Relaxed structures: In2Al3PAs4

One point defect at a time was put into In2Al3PAs4: Al vacancy (next to 3 As and 1 P); As vacancy (next to 4 In). The perfect cell has 40 atoms. Its lattice was held, and the atoms relaxed.

A neutral Al vacancy (next to 3 As and 1 P) in In2Al3PAs4 (R3m), 40-atom cell, spin-polarized, relaxed in r2SCAN:
{"group": "R3m", "cell": {"a": 8.202, "c": 50.507}, "sites": [["Al", "3a", 0, 0, 0.2982], ["Al", "3a", 0, 0, 0.6956], ["Al", "9b", 0.0006, 0.5003, 0.2978], ["Al", "9b", 0.0021, 0.5011, 0.9039], ["Al", "9b", 0.1667, 0.3334, 0.0291], ["As", "3a", 0, 0, 0.1501], ["As", "3a", 0, 0, 0.3471], ["As", "3a", 0, 0, 0.5557], ["As", "3a", 0, 0, 0.7442], ["As", "9b", 0.0051, 0.5025, 0.5565], ["As", "9b", 0.1667, 0.3334, 0.0777], ["As", "9b", 0.167, 0.334, 0.6803], ["As", "9b", 0.1676, 0.3353, 0.4833], ["In", "3a", 0, 0, 0.0983], ["In", "3a", 0, 0, 0.5037], ["In", "9b", 0.1667, 0.3334, 0.8385], ["In", "9b", 0.1669, 0.3337, 0.4315], ["P", "3a", 0, 0, 0.9528], ["P", "9b", 0.1668, 0.3335, 0.2845]]}

A neutral Al vacancy (next to 3 As and 1 P) in In2Al3PAs4 (R3m), 40-atom cell, spin-polarized, relaxed in PBEsol:
{"group": "R3m", "cell": {"a": 8.191, "c": 50.313}, "sites": [["Al", "3a", 0, 0, 0.3051], ["Al", "3a", 0, 0, 0.7022], ["Al", "9b", 0.004, 0.502, 0.7029], ["Al", "9b", 0.1669, 0.3338, 0.6377], ["Al", "9b", 0.1686, 0.3371, 0.4295], ["As", "3a", 0, 0, 0.2561], ["As", "3a", 0, 0, 0.4441], ["As", "3a", 0, 0, 0.6529], ["As", "3a", 0, 0, 0.849], ["As", "9b", 0.0014, 0.5007, 0.6534], ["As", "9b", 0.0026, 0.5013, 0.8499], ["As", "9b", 0.1672, 0.3343, 0.5888], ["As", "9b", 0.1741, 0.3482, 0.7759], ["In", "3a", 0, 0, 0.4961], ["In", "3a", 0, 0, 0.901], ["In", "9b", 0.0008, 0.5004, 0.9017], ["In", "9b", 0.1673, 0.3347, 0.8274], ["P", "3a", 0, 0, 0.05], ["P", "9b", 0.0004, 0.5002, 0.0488]]}

A neutral Al vacancy (next to 3 As and 1 P) in In2Al3PAs4 (R3m), 40-atom cell, spin-polarized, relaxed in r2SCAN+D3(BJ):
{"group": "R3m", "cell": {"a": 8.168, "c": 50.229}, "sites": [["Al", "3a", 0, 0, 0.2981], ["Al", "3a", 0, 0, 0.6953], ["Al", "9b", 0, 0.5, 0.2975], ["Al", "9b", 0.0002, 0.5001, 0.6957], ["Al", "9b", 0.0027, 0.5013, 0.9039], ["As", "3a", 0, 0, 0.1505], ["As", "3a", 0, 0, 0.3472], ["As", "3a", 0, 0, 0.5558], ["As", "3a", 0, 0, 0.744], ["As", "9b", 0.0006, 0.5003, 0.7444], ["As", "9b", 0.0091, 0.5045, 0.5569], ["As", "9b", 0.1672, 0.3343, 0.6802], ["As", "9b", 0.1678, 0.3356, 0.4833], ["In", "3a", 0, 0, 0.0986], ["In", "3a", 0, 0, 0.5037], ["In", "9b", 0.0008, 0.5004, 0.5055], ["In", "9b", 0.1669, 0.3339, 0.4315], ["P", "3a", 0, 0, 0.9522], ["P", "9b", 0.1667, 0.3334, 0.2845]]}

A neutral As vacancy (next to 4 In) in In2Al3PAs4 (R3m), 40-atom cell, spin-polarized, relaxed in r2SCAN:
{"group": "R3m", "cell": {"a": 8.202, "c": 50.507}, "sites": [["Al", "3a", 0, 0, 0.2998], ["Al", "3a", 0, 0, 0.6964], ["Al", "3a", 0, 0, 0.9024], ["Al", "9b", 0.0009, 0.5005, 0.9042], ["Al", "9b", 0.0046, 0.5023, 0.6974], ["Al", "9b", 0.1673, 0.3345, 0.6319], ["As", "3a", 0, 0, 0.3493], ["As", "3a", 0, 0, 0.5555], ["As", "3a", 0, 0, 0.7446], ["As", "9b", 0.0167, 0.5084, 0.7463], ["As", "9b", 0.1671, 0.3342, 0.6808], ["As", "9b", 0.1673, 0.3347, 0.4827], ["As", "9b", 0.1687, 0.3375, 0.8876], ["In", "3a", 0, 0, 0.1078], ["In", "3a", 0, 0, 0.5029], ["In", "9b", 0.0046, 0.5023, 0.0971], ["In", "9b", 0.1788, 0.3576, 0.8343], ["P", "3a", 0, 0, 0.9501], ["P", "9b", 0.0013, 0.5006, 0.9515]]}

A neutral As vacancy (next to 4 In) in In2Al3PAs4 (R3m), 40-atom cell, spin-polarized, relaxed in PBEsol:
{"group": "R3m", "cell": {"a": 8.191, "c": 50.313}, "sites": [["Al", "3a", 0, 0, 0.0982], ["Al", "3a", 0, 0, 0.3037], ["Al", "3a", 0, 0, 0.6997], ["Al", "9b", 0.0016, 0.5008, 0.7017], ["Al", "9b", 0.1675, 0.335, 0.4293], ["Al", "9b", 0.1701, 0.3402, 0.6353], ["As", "3a", 0, 0, 0.2553], ["As", "3a", 0, 0, 0.4445], ["As", "3a", 0, 0, 0.6497], ["As", "9b", 0.0002, 0.5001, 0.8513], ["As", "9b", 0.0011, 0.5006, 0.6526], ["As", "9b", 0.0047, 0.5024, 0.4464], ["As", "9b", 0.1802, 0.3603, 0.5861], ["In", "3a", 0, 0, 0.4972], ["In", "3a", 0, 0, 0.8877], ["In", "9b", 0.0211, 0.5106, 0.4997], ["In", "9b", 0.1704, 0.3408, 0.237], ["P", "3a", 0, 0, 0.0502], ["P", "9b", 0.1677, 0.3354, 0.3818]]}

A neutral As vacancy (next to 4 In) in In2Al3PAs4 (R3m), 40-atom cell, spin-polarized, relaxed in r2SCAN+D3(BJ):
{"group": "R3m", "cell": {"a": 8.168, "c": 50.229}, "sites": [["Al", "3a", 0, 0, 0.3001], ["Al", "3a", 0, 0, 0.6963], ["Al", "3a", 0, 0, 0.9018], ["Al", "9b", 0.0015, 0.5008, 0.9041], ["Al", "9b", 0.0061, 0.503, 0.6978], ["Al", "9b", 0.1674, 0.3349, 0.6317], ["As", "3a", 0, 0, 0.3499], ["As", "3a", 0, 0, 0.5556], ["As", "3a", 0, 0, 0.7446], ["As", "9b", 0.0209, 0.5104, 0.7468], ["As", "9b", 0.1672, 0.3344, 0.6808], ["As", "9b", 0.1675, 0.3349, 0.4826], ["As", "9b", 0.1691, 0.3381, 0.8871], ["In", "3a", 0, 0, 0.1099], ["In", "3a", 0, 0, 0.5029], ["In", "9b", 0.0053, 0.5026, 0.097], ["In", "9b", 0.1796, 0.3592, 0.8337], ["P", "3a", 0, 0, 0.9498], ["P", "9b", 0.0018, 0.5009, 0.9515]]}
